Crystal record: Ag2HgGeO4 (Fmm2)

The starting structure is a calculated one from the Alexandria database (agm004785301).

How was it computed?
The geometry is from r2SCAN (our DFT code, 500 eV cutoff) under symmetry constraints. Single-point runs followed with the hybrid HSE06 (our DFT code) and TASK (VASP). Values from PBEsol (our DFT code) follow a separate relaxation.

Computing times, on virtual CPUs of a shared AMD EPYC server
Method | k-points | One run
r2SCAN (our DFT code) | 9×9×9 | 2.6 min on 1 CPU
r2SCAN (VASP) | 9×9×9 | not given
PBEsol (our DFT code) | 9×9×9 | 2.1 min on 1 CPU
r2SCAN (our DFT code, second run) | 9×9×9 | 74 s on 1 CPU
TASK (VASP) | 9×9×9 | not given
HSE06 (our DFT code) | 5×5×5 | 62 s on 2 CPUs
One run is the wall time to compute the 8-atom cell from scratch, at fixed geometry with those k-points, plus any analysis of its bands, orbitals and charges, which differs between methods.

A machine-learned potential finds that this structure, once disturbed, distorts and gains at least 8 meV per atom. Spin-orbit coupling is left out of the properties listed below, though the crystal holds Hg. TASK is a meta-GGA for band gaps, whose exchange depends strongly on the kinetic energy density, with LDA correlation.

What does the calculation predict?
Band gap (eV): r2SCAN gives 0.00, HSE06 gives 0.87, PBEsol gives 0.00, TASK gives 0.27
Formation energy (eV/atom): r2SCAN gives −0.779, PBEsol gives −0.672
Volume per atom (Å³): r2SCAN gives 15.21, PBEsol gives 14.95
Highest TO phonon at Γ (cm⁻¹): PBEsol gives 695

It has no band gap in r2SCAN.

What is known of its stability?
At 0 K, PBEsol finds it unstable, with imaginary vibration at the zone centre (down to 29i cm⁻¹). The machine-learned potential SevenNet-l3i5 relaxes the crystal into a higher symmetry, or very nearly so.

Where are the atoms?
Orthorhombic, Fmm2 (No. 42), with a = 6.661 Å, b = 6.844 Å, c = 10.676 Å
O 8c (0, 0.299, 0.1573), 8d (0.282, 0, 0.3542)
Ge 4a (0, 0, 0.7625)
Ag 8b (1/4, 1/4, 0.4994)
Hg 4a (0, 0, 0.2175)

Ag has 4 O at 2.32 to 2.39 Å; Hg has 4 O at 2.15 to 2.38 Å; Ge has 4 O at 1.75 to 1.78 Å.